Relaxed structures: ZrMnPt2

One point defect at a time was put into ZrMnPt2: Pt-on-Zr antisite; Pt vacancy; C interstitial. The perfect cell has 32 atoms. Its lattice was held, and the atoms relaxed.

A neutral Pt-on-Zr antisite in ZrMnPt2 (P4/mmm), 32-atom cell, spin-polarized, relaxed in r2SCAN:
{"group": "I4/mmm", "cell": {"a": 8.079, "c": 15.777}, "sites": [["Mn", "8f", 0.25, 0.25, 0.25], ["Mn", "8h", 0.2376, 0.2376, 0], ["Pt", "2a", 0, 0, 0], ["Pt", "16n", 0, 0.2494, 0.3771], ["Pt", "16n", 0, 0.2496, 0.1279], ["Zr", "2b", 0, 0, 0.5], ["Zr", "4c", 0, 0.5, 0], ["Zr", "4d", 0, 0.5, 0.25], ["Zr", "4e", 0, 0, 0.2526]]}

A neutral Pt-on-Zr antisite in ZrMnPt2 (P4/mmm), 32-atom cell, spin-polarized, relaxed in PBEsol:
{"group": "I4/mmm", "cell": {"a": 7.929, "c": 15.755}, "sites": [["Mn", "8f", 0.25, 0.25, 0.25], ["Mn", "8h", 0.2394, 0.2394, 0], ["Pt", "2a", 0, 0, 0], ["Pt", "16n", 0, 0.2487, 0.1265], ["Pt", "16n", 0, 0.2497, 0.3771], ["Zr", "2b", 0, 0, 0.5], ["Zr", "4c", 0, 0.5, 0], ["Zr", "4d", 0, 0.5, 0.25], ["Zr", "4e", 0, 0, 0.2526]]}

A neutral Pt vacancy in ZrMnPt2 (P4/mmm), 32-atom cell, spin-polarized, relaxed in r2SCAN:
{"group": "Immm", "cell": {"a": 8.079, "b": 8.079, "c": 15.777}, "sites": [["Mn", "8m", 0.2422, 0, 0.3751], ["Mn", "8m", 0.2497, 0.5, 0.3739], ["Pt", "2a", 0, 0, 0], ["Pt", "2b", 0, 0.5, 0.5], ["Pt", "2c", 0, 0, 0.5], ["Pt", "4i", 0, 0, 0.2446], ["Pt", "4j", 0, 0.5, 0.2422], ["Pt", "8k", 0.25, 0.25, 0.25], ["Pt", "8n", 0.2496, 0.2491, 0.5], ["Zr", "8l", 0, 0.2541, 0.1198], ["Zr", "8l", 0, 0.2543, 0.3734]]}

A neutral Pt vacancy in ZrMnPt2 (P4/mmm), 32-atom cell, spin-polarized, relaxed in PBEsol:
{"group": "Immm", "cell": {"a": 7.929, "b": 7.929, "c": 15.755}, "sites": [["Mn", "8m", 0.2431, 0, 0.3746], ["Mn", "8m", 0.249, 0, 0.1256], ["Pt", "2a", 0, 0, 0], ["Pt", "2b", 0, 0.5, 0.5], ["Pt", "2c", 0, 0, 0.5], ["Pt", "4i", 0, 0, 0.2451], ["Pt", "4j", 0, 0.5, 0.2459], ["Pt", "8k", 0.25, 0.25, 0.25], ["Pt", "8n", 0.2498, 0.2479, 0.5], ["Zr", "8l", 0, 0.2523, 0.3738], ["Zr", "8l", 0, 0.2571, 0.1201]]}

A neutral C interstitial in ZrMnPt2 (P4/mmm), 32-atom cell, spin-polarized, relaxed in r2SCAN:
{"group": "Immm", "cell": {"a": 8.079, "b": 8.079, "c": 15.777}, "sites": [["C", "2d", 0, 0.5, 0], ["Mn", "4e", 0.2458, 0.5, 0.5], ["Mn", "4f", 0.2486, 0.5, 0], ["Mn", "8m", 0.2485, 0.5, 0.2504], ["Pt", "4i", 0, 0, 0.1291], ["Pt", "4i", 0, 0, 0.376], ["Pt", "4j", 0, 0.5, 0.1358], ["Pt", "4j", 0, 0.5, 0.3768], ["Pt", "16o", 0.2491, 0.2516, 0.3745], ["Zr", "4g", 0, 0.2363, 0], ["Zr", "4h", 0, 0.2478, 0.5], ["Zr", "8l", 0, 0.249, 0.2517]]}

A neutral C interstitial in ZrMnPt2 (P4/mmm), 32-atom cell, spin-polarized, relaxed in PBEsol:
{"group": "Immm", "cell": {"a": 7.929, "b": 7.929, "c": 15.755}, "sites": [["C", "2d", 0, 0.5, 0], ["Mn", "4e", 0.2431, 0.5, 0.5], ["Mn", "4f", 0.2414, 0.5, 0], ["Mn", "8m", 0.248, 0.5, 0.2494], ["Pt", "4i", 0, 0, 0.1303], ["Pt", "4i", 0, 0, 0.3782], ["Pt", "4j", 0, 0.5, 0.1323], ["Pt", "4j", 0, 0.5, 0.3752], ["Pt", "16o", 0.2496, 0.2507, 0.3746], ["Zr", "4g", 0, 0.2253, 0], ["Zr", "4h", 0, 0.2521, 0.5], ["Zr", "8l", 0, 0.2486, 0.252]]}
